In5Al2P7 (R3m)

The starting structure is that of InP (F-43m), with 2/7 of the In replaced by Al in one ordered arrangement.

The geometry is from r2SCAN (500 eV cutoff) under symmetry constraints. Single-point runs followed with the hybrid HSE06.

Computing times, on virtual CPUs of a shared AMD EPYC server
Method | k-points | One run
r2SCAN | 7×7×7 | 2.8 min on 1 CPU
r2SCAN+D4+SOC | 7×7×7 | 3 min on 2 CPUs
CAM-B3LYP | 4×4×4 | 1.8 min on 4 CPUs
HSE06 | 4×4×4 | 78 s on 4 CPUs
One run is the wall time to compute the 14-atom cell from scratch, at fixed geometry with those k-points, plus any analysis of its bands, orbitals and charges, which differs between methods. Semilocal runs correct the energies, forces and stresses of HSE06 for a coarse k-mesh, and a single run's time leaves them out.

The formation energy's elemental references include orthorhombic P. For the thermal conductivity, force constants were fitted to randomly displaced supercells, with k-meshes of their own, for the phonons' Boltzmann equation with three-phonon, four-phonon and isotope scattering. The crystal is perfect, ordered and at its 0 K volume, and conduction and scattering by electrons are left out. With r2SCAN or PBEsol, half of about 90 measured crystals came within a fifth and nine in ten within a factor of 2, not counting the softest and most anharmonic, for which no value is given. A random alloy can conduct several times less than an ordered one, and tens of times less if its masses differ widely. A learned potential lacks long-range dipole forces, and is typically 10 to 25% from DFT. The HSE06 k-mesh is coarse, which can put its gap about 0.05 eV off.

The crystal is trigonal (R3m). Its primitive cell in extended XYZ format, in Å:
14
Lattice="4.0873 0 0 -2.0436 -3.5397 0 0 2.3598 -23.4063" pbc="T T T"
Al 0 -2.36 -6.662
Al 0 0 -20.092
P 0 0 -2.496
P 2.044 -1.18 -5.972
P 0 -2.36 -9.021
P 0 0 -12.473
P 2.044 -1.18 -15.926
P 2.044 1.18 -19.402
P 0 0 -22.452
In 2.044 -1.18 -23.357
In 2.044 -1.18 -3.405
In 0 0 -9.927
In 2.044 -1.18 -13.378
In 2.044 1.18 -16.835

Property | r2SCAN | HSE06
Band gap (eV) | 1.55 | 1.90
Formation energy (eV/atom) | −0.457 | n/a
Volume per atom (Å³) | 24.19 | n/a
Mean lattice thermal conductivity at 300 K (W/(m K)) | 29.9 | n/a

In r2SCAN the gap is direct; the valence edge is mainly P p; the conduction edge is mainly In s and P s. CAM-B3LYP typically makes a semiconductor's gap 2.5 eV too wide. The hybrid CAM-B3LYP in a DFT program disagrees on the band gap, giving 4.38 eV. PBEsol in a DFT program disagrees on the formation energy, giving −0.293 eV/atom.

At 0 K, r2SCAN finds no imaginary vibration at the zone centre.